ZrTi7Si8 (Pmmm)

The starting structure is that of TiSi (Pmm2), with 1/8 of the Ti replaced by Zr in one ordered arrangement.

How was it computed?
VASP relaxed the cell in PBEsol, with PBE PAW potentials (Si, Ti_sv, Zr_sv), a 450 eV cutoff, Gaussian smearing of 0.1 eV. That geometry also served for r2SCAN (Quantum ESPRESSO). A copy was also relaxed with the machine-learned potential MACE-MPA-0.

Computing times, on virtual CPUs of a shared server
Method | k-points | One run
PBEsol (VASP) | 4×4×7 | not given
r2SCAN (Quantum ESPRESSO) | 4×4×7 | 7.2 min on 12 CPUs
MACE-MPA-0 | n/a | 1.1 s on 1 CPU
One run is the wall time to compute the 16-atom cell from scratch, at fixed geometry with those k-points, plus any analysis of its bands, orbitals and charges, which differs between methods.

The density of states is a broadened average over interpolated bands, and can be 20% or more from the value at the Fermi level itself. The k-mesh alone can make changes of about 3% in the density of states, so its trend here is hardly resolved.

What does the calculation predict?
Method | Formation energy (eV/atom) | Volume per atom (Å³) | Density of states within 0.4 eV of E_F (states/eV per atom)
PBEsol | −0.612 | 14.52 | 0.57
MACE-MPA-0 | −0.530 | 14.92 | n/a
r2SCAN | n/a | n/a | 0.50

It has no band gap in PBEsol, and the states at the Fermi level are mainly Ti d.

What is known of its stability?
At 0 K, MACE-MPA-0 finds it unstable, with imaginary vibration at the zone centre (down to 57i cm⁻¹).

Where are the atoms?
{"space_group": "Pmmm (No. 47)", "abc_angstrom": [4.159, 7.321, 7.633], "angles": [90, 90, 90], "sites": [["Si", "2s", 0.5, 0, 0.2551], ["Si", "4u", 0, 0.257, 0.2548], ["Si", "2t", 0.5, 0.5, 0.2527], ["Ti", "1c", 0, 0, 0.5], ["Ti", "2p", 0.5, 0.2527, 0.5], ["Ti", "2o", 0.5, 0.2601, 0], ["Ti", "1g", 0, 0.5, 0.5], ["Ti", "1e", 0, 0.5, 0], ["Zr", "1a", 0, 0, 0]]}